Relaxed structures: HfRu

In HfRu, every Hf atom was replaced by Al, Zr, Nb or Ta. Each began in the structure of HfRu, and the atoms and the lattice relaxed within its symmetry.

HfRu (Pm-3m), relaxed in LDA (GPAW):
{"group": "Pm-3m", "cell": {"a": 3.18}, "sites": [["Hf", "1a", 0, 0, 0], ["Ru", "1b", 0.5, 0.5, 0.5]]}

ZrRu (Pm-3m), relaxed in LDA (GPAW):
{"group": "Pm-3m", "cell": {"a": 3.203}, "sites": [["Ru", "1b", 0.5, 0.5, 0.5], ["Zr", "1a", 0, 0, 0]]}

TaRu (Pm-3m), unstable to distortion according to a learned potential, relaxed in LDA (GPAW):
{"group": "Pm-3m", "cell": {"a": 3.115}, "sites": [["Ru", "1b", 0.5, 0.5, 0.5], ["Ta", "1a", 0, 0, 0]]}

NbRu (Pm-3m), held on the lattice of HfRu, relaxed in LDA (GPAW):
{"group": "Pm-3m", "cell": {"a": 3.18}, "sites": [["Nb", "1a", 0, 0, 0], ["Ru", "1b", 0.5, 0.5, 0.5]]}
